Relaxed structures from a DFT study of interstitial Mg in HfO2 (Pca21)

They can include metastable forms and reference structures, such as a clean host or a free molecule. Learned potentials proposed many of the starting structures, and made any amorphous part.

A periodic cell (Hf32MgO64, charge +2), relaxed in r2SCAN:
97
Lattice="10.4923 0 0 5.2462 -10.0601 0 5.2462 0 -10.1175" pbc="T T T"
Hf 10.644 -8.875 -10.074
Hf 16.283 -8.896 -10.076
Hf 18.557 -6.158 -10.112
Hf 10.656 -3.841 -10.116
Hf 8.05 -1.327 -10.087
Hf 13.364 -1.227 -10.103
Mg 13.682 -8.676 -9.909
O 14.842 -9.951 -8.961
O 12.306 -9.886 -8.999
O 14.513 -4.866 -8.859
O 19.981 -9.976 -8.808
O 11.886 -5.197 -8.841
O 17.142 -5.191 -8.844
O 9.272 -4.819 -8.844
O 12.16 -0.11 -8.834
O 13.773 -7.299 -8.431
O 6.014 -2.762 -8.405
O 16.532 -7.85 -8.293
O 8.591 -7.215 -8.348
O 11.217 -2.826 -8.342
O 8.583 -2.184 -8.299
O 13.839 -2.237 -8.291
O 11.167 -7.85 -8.228
Hf 10.282 -6.193 -7.564
Hf 15.551 -6.222 -7.606
Hf 7.686 -3.867 -7.573
Hf 10.345 -1.19 -7.573
Hf 18.267 -8.843 -7.487
Hf 12.91 -3.864 -7.549
Hf 5.026 -1.281 -7.473
Hf 12.875 -8.751 -7.295
O 6.39 -0.155 -6.359
O 9.027 -9.935 -6.264
O 14.275 -9.924 -6.343
O 6.408 -5.249 -6.325
O 11.668 -5.236 -6.303
O 9.028 -4.858 -6.303
O 14.307 -4.868 -6.324
O 11.662 -0.186 -6.328
O 14.883 -7.307 -5.919
O 9.697 -7.257 -5.805
O 7.079 -2.85 -5.819
O 12.354 -2.88 -5.78
O 9.739 -2.211 -5.788
O 7.103 -7.894 -5.739
O 4.47 -2.232 -5.745
O 12.295 -7.86 -5.602
Hf 15.854 -8.908 -5.085
Hf 8.01 -1.218 -5.058
Hf 10.563 -8.912 -4.996
Hf 8.008 -6.213 -5.025
Hf 13.266 -6.164 -5.011
Hf 5.392 -3.902 -5.031
Hf 10.61 -3.878 -5.029
Hf 13.218 -1.224 -5.022
O 9.211 -9.9 -3.767
O 14.486 -9.886 -3.81
O 11.86 -5.257 -3.772
O 6.633 -5.22 -3.786
O 9.257 -4.884 -3.778
O 14.5 -4.87 -3.79
O 6.606 -0.222 -3.824
O 11.834 -0.225 -3.815
O 5.909 -7.895 -3.302
O 8.563 -7.241 -3.251
O 13.826 -7.22 -3.267
O 11.179 -2.872 -3.255
O 8.557 -2.185 -3.275
O 11.15 -7.958 -3.174
O 5.933 -2.859 -3.247
O 3.303 -2.202 -3.238
Hf 7.621 -8.928 -2.613
Hf 12.962 -8.929 -2.586
Hf 10.301 -6.264 -2.497
Hf 5.065 -6.232 -2.502
Hf 12.912 -3.888 -2.538
Hf 7.677 -3.841 -2.54
Hf 5.041 -1.183 -2.516
Hf 10.307 -1.175 -2.526
O 8.955 -9.901 -1.266
O 6.444 -5.181 -1.269
O 9.09 -4.85 -1.281
O 3.826 -4.834 -1.27
O 1.145 -0.163 -1.27
O 6.503 -0.244 -1.276
O 14.314 -9.868 -1.248
O 11.682 -5.264 -1.248
O 7.123 -7.772 -0.808
O 12.521 -7.848 -0.795
O 12.393 -2.913 -0.754
O 9.797 -2.209 -0.755
O 4.57 -7.171 -0.697
O 7.185 -2.881 -0.707
O 4.537 -2.187 -0.74
O 9.759 -7.322 -0.624
Hf 7.983 -6.019 -0.031
Hf 10.665 -3.879 -0.011

A periodic cell (Hf32MgO64), relaxed in r2SCAN:
97
Lattice="10.4923 0 0 5.2462 -10.0601 0 5.2462 0 -10.1175" pbc="T T T"
Hf 18.588 -6.175 -10.097
Hf 10.616 -3.766 -10.099
Hf 15.957 -3.842 -10.095
Hf 7.98 -1.115 -10.05
Hf 10.811 -8.895 -9.997
Mg 13.68 -8.465 -10.015
O 14.611 -9.857 -8.876
O 17.146 -5.247 -8.857
O 14.492 -4.811 -8.869
O 11.97 -0.189 -8.855
O 19.769 -9.868 -8.835
O 11.867 -5.174 -8.836
O 9.273 -4.822 -8.845
O 6.511 -0.492 -8.688
O 13.774 -7.217 -8.421
O 16.503 -7.896 -8.305
O 8.57 -7.179 -8.286
O 11.192 -2.839 -8.288
O 8.572 -2.191 -8.289
O 13.808 -2.189 -8.296
O 11.134 -7.907 -8.208
O 5.901 -2.97 -8.236
Hf 12.819 -8.977 -7.579
Hf 18.251 -8.889 -7.555
Hf 10.302 -6.19 -7.558
Hf 15.533 -6.23 -7.634
Hf 7.674 -3.869 -7.569
Hf 10.308 -1.174 -7.574
Hf 12.927 -3.841 -7.544
Hf 5.025 -1.226 -7.536
O 9.074 -9.903 -6.292
O 14.299 -9.908 -6.343
O 6.434 -5.263 -6.323
O 11.691 -5.218 -6.306
O 14.316 -4.867 -6.33
O 9.067 -4.848 -6.314
O 11.698 -0.198 -6.35
O 6.418 -0.206 -6.248
O 15 -7.239 -5.865
O 7.175 -7.918 -5.753
O 9.772 -7.209 -5.774
O 12.397 -2.869 -5.759
O 9.781 -2.182 -5.766
O 12.386 -7.883 -5.738
O 7.16 -2.888 -5.747
O 4.513 -2.222 -5.727
Hf 15.883 -8.899 -5.122
Hf 8.035 -6.205 -5.058
Hf 8.025 -1.185 -5.054
Hf 10.666 -8.87 -5.018
Hf 13.294 -6.215 -5.042
Hf 5.411 -3.901 -5.045
Hf 10.649 -3.863 -5.033
Hf 13.285 -1.202 -5.043
O 9.26 -9.879 -3.79
O 14.535 -9.87 -3.82
O 6.679 -5.215 -3.775
O 11.909 -5.231 -3.78
O 14.55 -4.865 -3.775
O 9.285 -4.848 -3.791
O 6.664 -0.185 -3.774
O 11.876 -0.211 -3.835
O 5.946 -7.881 -3.35
O 8.627 -7.216 -3.291
O 13.86 -7.208 -3.25
O 11.22 -7.901 -3.197
O 11.197 -2.863 -3.235
O 5.949 -2.827 -3.245
O 3.323 -2.165 -3.22
O 8.588 -2.146 -3.24
Hf 7.66 -8.875 -2.666
Hf 13.02 -8.916 -2.563
Hf 7.681 -3.801 -2.551
Hf 5.115 -6.243 -2.467
Hf 10.336 -6.213 -2.513
Hf 12.941 -3.859 -2.511
Hf 5.061 -1.155 -2.517
Hf 10.347 -1.149 -2.519
O 14.368 -9.886 -1.288
O 9.106 -9.737 -1.265
O 11.719 -5.232 -1.253
O 6.422 -5.076 -1.265
O 3.837 -4.816 -1.251
O 9.109 -4.778 -1.302
O 6.545 -0.227 -1.278
O 1.26 -0.145 -1.297
O 7.14 -7.594 -0.978
O 12.504 -7.88 -0.746
O 4.589 -7.187 -0.675
O 1.913 -2.846 -0.711
O 7.183 -2.844 -0.688
O 9.828 -2.161 -0.703
O 4.528 -2.089 -0.71
O 9.802 -7.206 -0.634
Hf 10.964 -8.914 0
Hf 7.978 -5.904 -0.037
Hf 8.116 -1.174 -0.002

A periodic cell (Hf32MgO64, atomic moments summing to 1.5 μB), relaxed in r2SCAN:
97
Lattice="10.4923 0 0 5.2462 -10.0601 0 5.2462 0 -10.1175" pbc="T T T"
Mg 13.834 -8.517 -10.053
Hf 18.584 -6.142 -10.111
Hf 10.639 -3.79 -10.094
Hf 15.923 -3.846 -10.108
Hf 7.993 -1.204 -10.077
Hf 13.339 -1.164 -10.102
Hf 10.712 -8.867 -10.047
Hf 16.416 -8.843 -9.956
O 14.596 -9.88 -8.889
O 17.137 -5.245 -8.857
O 14.492 -4.817 -8.863
O 19.794 -9.897 -8.846
O 11.876 -5.197 -8.836
O 9.273 -4.817 -8.846
O 11.918 -0.343 -8.753
O 6.582 -0.38 -8.749
O 13.791 -7.245 -8.44
O 8.589 -7.176 -8.316
O 5.934 -2.929 -8.274
O 11.175 -2.886 -8.263
O 8.573 -2.201 -8.299
O 13.832 -2.202 -8.29
O 11.155 -7.906 -8.25
O 16.473 -7.882 -8.159
Hf 12.864 -8.945 -7.555
Hf 18.235 -8.898 -7.584
Hf 10.302 -6.198 -7.567
Hf 15.53 -6.19 -7.594
Hf 7.683 -3.876 -7.566
Hf 5.063 -1.214 -7.56
Hf 10.312 -1.179 -7.574
Hf 12.918 -3.835 -7.546
O 9.09 -9.909 -6.319
O 14.312 -9.903 -6.338
O 6.433 -5.243 -6.317
O 11.686 -5.223 -6.304
O 9.065 -4.854 -6.31
O 14.311 -4.858 -6.328
O 6.441 -0.211 -6.275
O 11.7 -0.197 -6.308
O 12.388 -7.885 -5.77
O 9.766 -7.218 -5.792
O 14.99 -7.227 -5.845
O 7.159 -2.879 -5.755
O 12.402 -2.871 -5.75
O 4.521 -2.209 -5.751
O 9.777 -2.189 -5.755
O 7.185 -7.918 -5.713
Hf 15.891 -8.887 -5.107
Hf 13.277 -6.209 -5.052
Hf 13.285 -1.188 -5.053
Hf 10.653 -8.886 -5.05
Hf 8.043 -6.213 -5.037
Hf 5.414 -3.871 -5.039
Hf 10.643 -3.868 -5.029
Hf 8.035 -1.187 -5.049
O 9.261 -9.865 -3.807
O 14.526 -9.868 -3.815
O 6.668 -5.208 -3.777
O 11.911 -5.224 -3.782
O 9.291 -4.855 -3.777
O 14.535 -4.847 -3.791
O 6.648 -0.194 -3.779
O 11.872 -0.218 -3.808
O 5.931 -7.877 -3.311
O 11.208 -7.892 -3.276
O 8.608 -7.208 -3.255
O 13.859 -7.202 -3.288
O 11.193 -2.853 -3.235
O 5.943 -2.826 -3.231
O 3.333 -2.162 -3.234
O 8.577 -2.147 -3.23
Hf 7.65 -8.891 -2.657
Hf 12.987 -8.894 -2.581
Hf 5.09 -6.211 -2.508
Hf 10.353 -6.239 -2.492
Hf 12.933 -3.853 -2.536
Hf 7.683 -3.81 -2.541
Hf 5.054 -1.135 -2.498
Hf 10.329 -1.147 -2.516
O 8.947 -9.879 -1.315
O 14.342 -9.847 -1.273
O 11.7 -5.174 -1.264
O 6.434 -5.122 -1.266
O 3.838 -4.804 -1.266
O 9.095 -4.786 -1.286
O 1.191 -0.128 -1.255
O 6.533 -0.183 -1.245
O 7.167 -7.687 -0.88
O 12.479 -7.726 -0.908
O 4.586 -7.169 -0.7
O 1.908 -2.85 -0.726
O 7.179 -2.85 -0.682
O 9.81 -2.154 -0.705
O 4.54 -2.124 -0.704
O 9.845 -7.205 -0.645
Hf 7.984 -5.953 -0.026

A periodic cell (Hf32MgO64, charge -2), relaxed in r2SCAN:
97
Lattice="10.4923 0 0 5.2462 -10.0601 0 5.2462 0 -10.1175" pbc="T T T"
Mg 13.842 -8.524 -10.095
Hf 10.597 -3.789 -10.094
Hf 15.915 -3.827 -10.096
Hf 7.98 -1.118 -10.067
Hf 10.852 -8.914 -9.994
Hf 16.483 -8.732 -9.975
Hf 18.602 -6.339 -9.992
O 14.616 -9.895 -8.91
O 19.801 -9.916 -8.872
O 17.115 -5.308 -8.854
O 14.469 -4.809 -8.852
O 11.867 -5.203 -8.82
O 9.271 -4.826 -8.829
O 11.909 -0.316 -8.804
O 6.515 -0.503 -8.716
O 13.782 -7.237 -8.438
O 11.176 -2.887 -8.273
O 8.575 -2.206 -8.278
O 13.817 -2.208 -8.305
O 11.142 -7.927 -8.196
O 5.911 -2.996 -8.223
O 8.598 -7.089 -8.112
O 16.386 -7.934 -8.045
Hf 12.864 -8.989 -7.628
Hf 18.239 -8.871 -7.637
Hf 15.517 -6.191 -7.581
Hf 7.685 -3.899 -7.577
Hf 5.03 -1.242 -7.553
Hf 10.33 -1.165 -7.6
Hf 10.336 -6.174 -7.523
Hf 12.918 -3.834 -7.545
O 14.342 -9.896 -6.374
O 9.114 -9.911 -6.348
O 6.45 -5.256 -6.3
O 11.706 -5.203 -6.272
O 14.314 -4.851 -6.315
O 9.089 -4.822 -6.285
O 6.471 -0.237 -6.29
O 11.728 -0.2 -6.339
O 12.416 -7.885 -5.795
O 15.008 -7.191 -5.801
O 12.408 -2.857 -5.76
O 7.215 -7.923 -5.662
O 9.81 -7.183 -5.742
O 7.172 -2.894 -5.746
O 4.524 -2.221 -5.73
O 9.799 -2.176 -5.749
Hf 10.672 -8.893 -5.109
Hf 15.91 -8.877 -5.147
Hf 8.049 -1.184 -5.087
Hf 13.289 -1.174 -5.068
Hf 8.077 -6.213 -5.018
Hf 13.289 -6.223 -5.036
Hf 5.428 -3.885 -5.019
Hf 10.658 -3.851 -4.994
O 14.527 -9.869 -3.866
O 9.264 -9.865 -3.847
O 6.695 -5.211 -3.753
O 11.954 -5.218 -3.75
O 9.335 -4.868 -3.752
O 14.568 -4.859 -3.762
O 6.642 -0.219 -3.802
O 11.864 -0.217 -3.839
O 11.192 -7.903 -3.376
O 5.913 -7.886 -3.316
O 13.874 -7.222 -3.3
O 8.576 -2.161 -3.261
O 8.629 -7.203 -3.236
O 5.936 -2.827 -3.225
O 11.2 -2.837 -3.228
O 3.324 -2.159 -3.238
Hf 7.647 -8.875 -2.695
Hf 12.962 -8.905 -2.634
Hf 10.419 -6.278 -2.459
Hf 5.077 -6.239 -2.465
Hf 12.943 -3.85 -2.466
Hf 7.682 -3.802 -2.524
Hf 5.034 -1.123 -2.503
Hf 10.312 -1.134 -2.536
O 8.932 -9.87 -1.381
O 14.288 -9.877 -1.346
O 11.635 -5.089 -1.266
O 9.06 -4.783 -1.272
O 1.18 -0.149 -1.295
O 6.505 -0.122 -1.257
O 12.311 -7.569 -1.158
O 6.401 -5.101 -1.245
O 3.806 -4.873 -1.234
O 7.178 -7.637 -0.952
O 1.897 -2.82 -0.689
O 7.153 -2.819 -0.695
O 9.792 -2.156 -0.724
O 4.521 -2.129 -0.726
O 4.577 -7.237 -0.648
O 9.836 -7.166 -0.604
Hf 7.976 -5.951 -0.021
Hf 8.086 -1.127 -0.011

A periodic cell (Hf32MgO64, charge -1, atomic moments summing to 0.8 μB), relaxed in r2SCAN:
97
Lattice="10.4923 0 0 5.2462 -10.0601 0 5.2462 0 -10.1175" pbc="T T T"
Mg 13.788 -8.493 -10.068
Hf 18.596 -6.162 -10.105
Hf 10.624 -3.768 -10.093
Hf 15.94 -3.83 -10.098
Hf 7.978 -1.113 -10.064
Hf 13.347 -1.144 -10.111
Hf 10.818 -8.888 -10.006
Hf 16.371 -8.854 -9.975
O 14.611 -9.88 -8.885
O 17.136 -5.263 -8.859
O 14.483 -4.812 -8.866
O 19.774 -9.894 -8.85
O 11.867 -5.207 -8.836
O 9.269 -4.814 -8.843
O 11.902 -0.352 -8.764
O 6.51 -0.49 -8.704
O 13.793 -7.238 -8.442
O 8.582 -7.173 -8.301
O 11.166 -2.898 -8.256
O 8.565 -2.196 -8.284
O 13.813 -2.209 -8.29
O 11.148 -7.922 -8.208
O 16.476 -7.894 -8.176
O 5.902 -2.98 -8.231
Hf 12.845 -8.987 -7.602
Hf 18.242 -8.91 -7.594
Hf 10.298 -6.196 -7.563
Hf 15.522 -6.198 -7.606
Hf 7.675 -3.874 -7.57
Hf 10.31 -1.188 -7.572
Hf 12.914 -3.847 -7.547
Hf 5.025 -1.235 -7.542
O 9.091 -9.914 -6.316
O 14.318 -9.907 -6.35
O 6.435 -5.255 -6.312
O 11.687 -5.225 -6.3
O 9.067 -4.851 -6.31
O 14.31 -4.864 -6.327
O 6.44 -0.221 -6.262
O 11.704 -0.203 -6.318
O 12.398 -7.884 -5.763
O 9.774 -7.211 -5.786
O 15.002 -7.222 -5.845
O 12.402 -2.872 -5.753
O 7.192 -7.92 -5.725
O 7.163 -2.885 -5.744
O 4.516 -2.223 -5.723
O 9.78 -2.189 -5.744
Hf 10.673 -8.876 -5.058
Hf 15.895 -8.888 -5.126
Hf 8.032 -1.178 -5.059
Hf 13.283 -1.19 -5.053
Hf 8.045 -6.216 -5.043
Hf 13.287 -6.222 -5.043
Hf 5.418 -3.888 -5.03
Hf 10.651 -3.867 -5.023
O 9.265 -9.868 -3.82
O 14.53 -9.864 -3.832
O 6.686 -5.208 -3.768
O 11.926 -5.218 -3.775
O 9.301 -4.855 -3.779
O 14.553 -4.854 -3.775
O 6.652 -0.192 -3.775
O 11.87 -0.217 -3.823
O 5.937 -7.877 -3.338
O 11.213 -7.886 -3.277
O 8.624 -7.21 -3.276
O 13.867 -7.205 -3.273
O 11.192 -2.851 -3.233
O 5.94 -2.822 -3.229
O 3.325 -2.153 -3.227
O 8.575 -2.144 -3.238
Hf 7.66 -8.883 -2.677
Hf 12.995 -8.897 -2.578
Hf 5.109 -6.236 -2.479
Hf 10.357 -6.235 -2.493
Hf 7.68 -3.796 -2.537
Hf 12.935 -3.839 -2.51
Hf 5.049 -1.129 -2.497
Hf 10.325 -1.14 -2.519
O 14.337 -9.869 -1.304
O 8.998 -9.825 -1.333
O 11.701 -5.168 -1.261
O 6.422 -5.086 -1.263
O 3.834 -4.808 -1.255
O 9.096 -4.773 -1.292
O 1.213 -0.143 -1.289
O 6.536 -0.183 -1.249
O 7.167 -7.62 -0.964
O 12.465 -7.729 -0.908
O 4.601 -7.175 -0.68
O 1.901 -2.829 -0.71
O 7.172 -2.833 -0.679
O 9.808 -2.155 -0.705
O 4.531 -2.106 -0.707
O 9.837 -7.187 -0.647
Hf 7.985 -5.931 -0.037

A periodic cell (Hf32MgO64, charge +1, atomic moments summing to 0.7 μB), relaxed in r2SCAN:
97
Lattice="10.4923 0 0 5.2462 -10.0601 0 5.2462 0 -10.1175" pbc="T T T"
Hf 16.23 -8.907 -10.113
Hf 18.576 -6.161 -10.103
Hf 15.939 -3.857 -10.103
Hf 10.635 -3.791 -10.098
Hf 8.006 -1.218 -10.073
Hf 13.356 -1.19 -10.113
Hf 10.709 -8.871 -10.039
Mg 13.708 -8.489 -9.985
O 14.59 -9.854 -8.877
O 17.144 -5.232 -8.857
O 14.5 -4.818 -8.867
O 19.788 -9.868 -8.832
O 11.874 -5.168 -8.837
O 9.274 -4.824 -8.848
O 11.977 -0.18 -8.849
O 6.59 -0.369 -8.743
O 13.768 -7.226 -8.414
O 16.504 -7.887 -8.305
O 8.577 -7.187 -8.3
O 5.934 -2.916 -8.279
O 11.199 -2.827 -8.295
O 8.579 -2.193 -8.306
O 13.825 -2.179 -8.293
O 11.149 -7.895 -8.246
Hf 10.304 -6.193 -7.561
Hf 15.541 -6.225 -7.624
Hf 7.679 -3.874 -7.569
Hf 5.062 -1.204 -7.557
Hf 10.311 -1.168 -7.571
Hf 12.842 -8.932 -7.503
Hf 18.247 -8.88 -7.54
Hf 12.93 -3.829 -7.544
O 9.076 -9.897 -6.292
O 14.298 -9.908 -6.326
O 6.433 -5.252 -6.33
O 11.692 -5.217 -6.31
O 9.065 -4.85 -6.315
O 14.319 -4.86 -6.335
O 6.418 -0.195 -6.261
O 11.694 -0.192 -6.338
O 14.988 -7.245 -5.868
O 9.766 -7.213 -5.778
O 7.157 -2.88 -5.761
O 12.399 -2.869 -5.755
O 4.52 -2.207 -5.751
O 9.778 -2.186 -5.776
O 7.166 -7.91 -5.747
O 12.374 -7.881 -5.73
Hf 15.884 -8.896 -5.1
Hf 8.033 -6.202 -5.051
Hf 13.288 -6.2 -5.051
Hf 5.41 -3.885 -5.058
Hf 10.645 -8.876 -5.011
Hf 10.645 -3.865 -5.037
Hf 8.029 -1.194 -5.041
Hf 13.286 -1.2 -5.045
O 9.258 -9.878 -3.779
O 14.534 -9.873 -3.804
O 6.663 -5.213 -3.784
O 11.898 -5.238 -3.786
O 14.533 -4.855 -3.791
O 9.277 -4.849 -3.79
O 6.658 -0.187 -3.78
O 11.878 -0.212 -3.815
O 5.944 -7.881 -3.32
O 8.611 -7.214 -3.273
O 13.852 -7.205 -3.265
O 5.953 -2.83 -3.251
O 11.21 -7.91 -3.192
O 11.197 -2.865 -3.233
O 3.33 -2.171 -3.224
O 8.591 -2.15 -3.232
Hf 7.657 -8.882 -2.646
Hf 13.012 -8.912 -2.57
Hf 7.684 -3.815 -2.554
Hf 5.095 -6.219 -2.499
Hf 10.331 -6.218 -2.515
Hf 12.939 -3.872 -2.536
Hf 5.068 -1.162 -2.52
Hf 10.348 -1.157 -2.513
O 14.37 -9.866 -1.267
O 11.715 -5.238 -1.256
O 6.432 -5.112 -1.27
O 3.839 -4.812 -1.261
O 9.109 -4.791 -1.296
O 6.542 -0.23 -1.277
O 1.252 -0.131 -1.256
O 9.065 -9.782 -1.243
O 7.132 -7.657 -0.896
O 12.506 -7.874 -0.751
O 4.57 -7.179 -0.697
O 1.921 -2.87 -0.723
O 7.19 -2.859 -0.69
O 9.834 -2.158 -0.701
O 4.541 -2.112 -0.71
O 9.795 -7.227 -0.633
Hf 7.977 -5.924 -0.03

A periodic cell (Hf32MgO64, charge +1, atomic moments summing to 0.8 μB), relaxed in r2SCAN:
97
Lattice="10.4923 0 0 5.2462 -10.0601 0 5.2462 0 -10.1175" pbc="T T T"
Hf 18.557 -6.333 -10.079
Hf 13.362 -6.224 -10.112
Hf 15.903 -3.817 -10.088
Mg 8.556 -3.63 -9.986
Hf 11.216 -3.813 -9.943
O 9.603 -4.912 -8.988
O 17.555 -4.839 -9.03
O 14.517 -9.871 -8.866
O 19.771 -9.818 -8.854
O 14.713 -4.937 -8.839
O 6.651 -0.175 -8.849
O 11.897 -0.147 -8.85
O 12.071 -5.341 -8.729
O 8.545 -2.254 -8.457
O 16.534 -7.765 -8.417
O 11.205 -7.9 -8.317
O 13.869 -7.276 -8.308
O 8.602 -7.198 -8.293
O 13.844 -2.123 -8.341
O 5.92 -2.816 -8.231
O 11.242 -2.813 -8.158
Hf 12.912 -8.88 -7.559
Hf 18.197 -8.885 -7.575
Hf 10.382 -6.197 -7.597
Hf 13.008 -3.818 -7.565
Hf 5.042 -1.147 -7.574
Hf 10.306 -1.141 -7.587
Hf 15.522 -6.29 -7.49
Hf 7.663 -3.721 -7.356
O 6.426 -5.186 -6.387
O 9.062 -4.868 -6.367
O 9.045 -9.865 -6.304
O 14.313 -9.876 -6.327
O 11.681 -5.2 -6.299
O 14.3 -4.889 -6.303
O 6.434 -0.189 -6.304
O 11.667 -0.186 -6.322
O 9.655 -2.235 -5.905
O 12.376 -7.891 -5.785
O 17.594 -7.862 -5.819
O 9.76 -7.219 -5.775
O 14.983 -7.243 -5.764
O 4.48 -2.198 -5.808
O 12.391 -2.851 -5.722
O 7.08 -2.822 -5.656
Hf 8.037 -6.219 -5.079
Hf 10.635 -3.842 -5.103
Hf 10.622 -8.89 -5.028
Hf 15.903 -8.899 -5.024
Hf 13.234 -6.218 -5.043
Hf 5.338 -3.871 -5.045
Hf 13.282 -1.177 -5.02
Hf 8.025 -1.122 -5.021
O 9.286 -9.899 -3.771
O 14.519 -9.879 -3.798
O 6.613 -5.238 -3.835
O 11.846 -5.241 -3.815
O 9.249 -4.828 -3.833
O 14.472 -4.838 -3.797
O 6.644 -0.197 -3.773
O 11.899 -0.163 -3.79
O 11.19 -7.87 -3.263
O 8.559 -7.192 -3.284
O 13.82 -7.21 -3.265
O 5.909 -2.898 -3.261
O 11.162 -2.839 -3.306
O 8.601 -2.171 -3.298
O 5.938 -7.865 -3.239
O 3.324 -2.179 -3.233
Hf 7.705 -3.863 -2.607
Hf 12.869 -3.88 -2.628
Hf 12.921 -8.881 -2.547
Hf 7.694 -8.85 -2.543
Hf 5.045 -6.17 -2.506
Hf 10.305 -6.169 -2.541
Hf 5.089 -1.242 -2.477
Hf 10.319 -1.178 -2.517
O 9.094 -9.85 -1.28
O 14.327 -9.84 -1.281
O 6.517 -5.223 -1.256
O 11.593 -5.15 -1.288
O 3.63 -4.929 -1.329
O 9.052 -4.8 -1.265
O 6.435 -0.152 -1.259
O 1.209 -0.138 -1.276
O 7.228 -2.668 -0.95
O 12.397 -7.896 -0.769
O 9.793 -7.21 -0.769
O 1.908 -2.737 -0.804
O 7.192 -7.891 -0.708
O 4.555 -7.204 -0.739
O 9.822 -2.117 -0.707
O 4.558 -2.251 -0.636
Hf 5.425 -8.856 0
Hf 10.665 -8.874 -0.02
Hf 8.076 -1.099 -0.005
Hf 2.756 -0.983 -0.039

A periodic cell (Hf32MgO64), relaxed in r2SCAN:
97
Lattice="10.4923 0 0 5.2462 -10.0601 0 5.2462 0 -10.1175" pbc="T T T"
Hf 10.667 -8.905 -10.111
Hf 15.908 -8.914 -10.101
Hf 13.345 -6.373 -10.053
Hf 18.615 -6.249 -10.111
Hf 10.671 -3.88 -10.078
Mg 13.859 -3.672 -9.989
Hf 8.073 -1.307 -9.994
Hf 16.56 -3.774 -9.946
O 12.329 -4.879 -9.03
O 14.885 -4.943 -8.994
O 14.537 -9.853 -8.82
O 19.765 -9.904 -8.834
O 9.505 -5.008 -8.838
O 6.643 -0.21 -8.823
O 11.908 -0.21 -8.819
O 17.334 -5.368 -8.742
O 11.311 -7.818 -8.383
O 13.788 -2.283 -8.428
O 16.467 -7.934 -8.304
O 8.64 -7.316 -8.302
O 13.871 -7.231 -8.263
O 11.147 -2.864 -8.206
O 5.939 -2.885 -8.063
O 8.591 -2.03 -8.099
Hf 12.975 -8.947 -7.562
Hf 15.664 -6.212 -7.599
Hf 7.775 -3.819 -7.6
Hf 5.075 -1.172 -7.554
Hf 18.175 -8.907 -7.54
Hf 10.292 -6.342 -7.473
Hf 10.334 -1.159 -7.514
Hf 12.925 -3.77 -7.367
O 11.709 -5.244 -6.396
O 14.34 -4.886 -6.369
O 9.092 -9.895 -6.299
O 14.334 -9.862 -6.253
O 6.47 -5.223 -6.3
O 9.083 -4.916 -6.316
O 6.454 -0.22 -6.296
O 11.72 -0.207 -6.26
O 7.151 -7.91 -5.773
O 12.375 -7.904 -5.799
O 4.448 -2.232 -5.845
O 9.76 -7.274 -5.738
O 15.047 -7.234 -5.748
O 7.183 -2.885 -5.658
O 12.364 -2.862 -5.667
O 9.789 -2.196 -5.728
Hf 13.315 -6.258 -5.086
Hf 5.42 -3.863 -5.099
Hf 10.6 -3.918 -5.072
Hf 10.687 -8.935 -4.995
Hf 15.895 -8.912 -4.98
Hf 8.008 -6.238 -5.036
Hf 8.084 -1.211 -4.981
Hf 13.295 -1.156 -5
O 9.3 -9.915 -3.769
O 6.612 -5.272 -3.813
O 11.87 -5.294 -3.847
O 9.238 -4.873 -3.803
O 14.511 -4.869 -3.841
O 6.678 -0.202 -3.761
O 14.579 -9.941 -3.723
O 11.934 -0.235 -3.731
O 13.819 -7.235 -3.279
O 11.143 -2.957 -3.327
O 5.919 -2.881 -3.265
O 3.38 -2.223 -3.305
O 5.969 -7.896 -3.234
O 11.2 -7.905 -3.215
O 8.587 -7.247 -3.248
O 8.59 -2.206 -3.172
Hf 7.632 -3.907 -2.621
Hf 12.938 -3.903 -2.639
Hf 7.703 -8.932 -2.486
Hf 12.965 -8.893 -2.515
Hf 5.069 -6.204 -2.541
Hf 10.297 -6.205 -2.5
Hf 5.059 -1.213 -2.483
Hf 10.415 -1.32 -2.413
O 6.347 -5.185 -1.289
O 11.773 -5.23 -1.257
O 8.873 -4.978 -1.333
O 3.8 -4.824 -1.273
O 9.079 -9.924 -1.24
O 14.337 -9.888 -1.245
O 12.319 -2.575 -1.158
O 6.456 -0.187 -1.246
O 1.167 -0.124 -1.232
O 4.556 -7.24 -0.765
O 7.173 -2.785 -0.774
O 7.166 -7.913 -0.73
O 12.443 -7.925 -0.692
O 9.816 -7.253 -0.734
O 4.56 -2.191 -0.659
O 9.816 -2.263 -0.579
Hf 8.012 -1.024 -0.013
